Relaxed structures: Sr2ScTe3F

In Sr2ScTe3F at 3 GPa, every Sr atom was replaced by Ca, Ba or Pb. Each began in the structure of Sr2ScTe3F, and the atoms and the lattice relaxed at 3 GPa within its symmetry.

Sr2ScTe3F (I4mm), at 3 GPa, relaxed in PBE (Quantum ESPRESSO):
{"group": "I4mm", "cell": {"a": 5.507, "c": 14.455}, "sites": [["F", "2a", 0, 0, 0.8244], ["Sc", "2a", 0, 0, 0.9626], ["Sr", "2a", 0, 0, 0.3821], ["Sr", "2a", 0, 0, 0.6607], ["Te", "2a", 0, 0, 0.1749], ["Te", "4b", 0, 0.5, 0.4976]]}

Ca2ScTe3F (I4mm), at 3 GPa, relaxed in PBE (Quantum ESPRESSO):
{"group": "I4mm", "cell": {"a": 5.459, "c": 13.806}, "sites": [["Ca", "2a", 0, 0, 0.389], ["Ca", "2a", 0, 0, 0.6588], ["F", "2a", 0, 0, 0.8148], ["Sc", "2a", 0, 0, 0.9587], ["Te", "2a", 0, 0, 0.1825], ["Te", "4b", 0, 0.5, 0.4981]]}

Ba2ScTe3F (I4mm), at 3 GPa, relaxed in PBE (Quantum ESPRESSO):
{"group": "I4mm", "cell": {"a": 5.55, "c": 15.136}, "sites": [["Ba", "2a", 0, 0, 0.3757], ["Ba", "2a", 0, 0, 0.6591], ["F", "2a", 0, 0, 0.8337], ["Sc", "2a", 0, 0, 0.9661], ["Te", "2a", 0, 0, 0.1682], ["Te", "4b", 0, 0.5, 0.4986]]}

Pb2ScTe3F (I4mm), at 3 GPa, relaxed in PBE (Quantum ESPRESSO) (doubtful):
{"group": "I4mm", "cell": {"a": 5.466, "c": 14.317}, "sites": [["F", "2a", 0, 0, 0.8219], ["Pb", "2a", 0, 0, 0.3829], ["Pb", "2a", 0, 0, 0.6444], ["Sc", "2a", 0, 0, 0.9549], ["Te", "2a", 0, 0, 0.1823], ["Te", "4b", 0, 0.5, 0.0068]]}
